Hexagonal MgFe6In6 from first principles

The starting structure is that of MgMn6Sn6 (P6/mmm), with Mn replaced by Fe, and Sn replaced by In.

Method
VASP relaxed the atoms and the lattice in PBE, with PBE PAW potentials (Mg, Fe_pv, In_d), a 520 eV cutoff, Gaussian smearing of 0.1 eV and 6×6×3 k-points along the computed cell's own vectors. The spins are collinear and spin–orbit coupling is left out, so no moment has an orbital part. An atom's moment is the part within a sphere round it, so the atoms' moments needn't add up to the cell's. In a test, such moments on V to Ni lay typically 0.2 to 0.4 μB from measured ordered moments. In a test, a search of spin orders like the one below ended with antiparallel spins for three in four known antiferromagnets, and with parallel ones for seven in eight ferromagnets.

Computing times, on virtual CPUs of a shared Intel Xeon server
Method | k-points | Work | Runs | Total CPU time
PBE (VASP) | 6×6×3 | 1 cell of 13 atoms, relaxed | 5 | 3.9 h
A total includes any relaxation, mostly from another method's geometry, and further runs for band edges, spin states, other properties or references, whose cells and meshes can differ.

The PBE formation energy is against the pure elements, each relaxed by the same method, and has no fitted corrections. In a test on known compounds, such values lay typically 0.05 eV per atom from measured enthalpies, and over 0.18 in one case of ten.

Results
Net spin moment of the 13-atom cell: PBE gives 12.81 μB
Formation energy: PBE gives 0.098 eV/atom
Volume: PBE gives 17.30 Å³ per atom

In PBE the state given has parallel spins, and no gap or one of under 0.1 eV. Its spins started with sizes of 3 μB on Fe. The crystal was first relaxed from a start with parallel spins, and two other patterns of signs were then tried at that geometry. The first state is the one given. The nearest other had antiparallel spins that cancel, and lay 11 meV per atom of Fe above it. An order that wasn't tried may lie lower. The relaxation kept the symmetry of the atoms and their starting spins. Any distortions of under 0.02 Å were then averaged out.

As the formation energy is positive, the crystal is unstable against its elements in this method.

Structure
The crystal is hexagonal (P6/mmm). Its 13-atom cell in fractional coordinates:
a, b, c = 5.307, 5.307, 9.224 Å; α, β, γ = 90°, 90°, 120°
Mg 0 0 0
Fe 0 0.5 0.2477
Fe 0 0.5 0.7523
Fe 0.5 0.5 0.2477
Fe 0.5 0.5 0.7523
Fe 0.5 0 0.2477
Fe 0.5 0 0.7523
In 0 0 0.3136
In 0 0 0.6864
In 0.6667 0.3333 0
In 0.3333 0.6667 0
In 0.6667 0.3333 0.5
In 0.3333 0.6667 0.5

Spin moments in μB, in the same order of atoms:
PBE: −0.01 2.28 2.28 2.28 2.28 2.28 2.28 −0.10 −0.10 −0.08 −0.08 −0.08 −0.08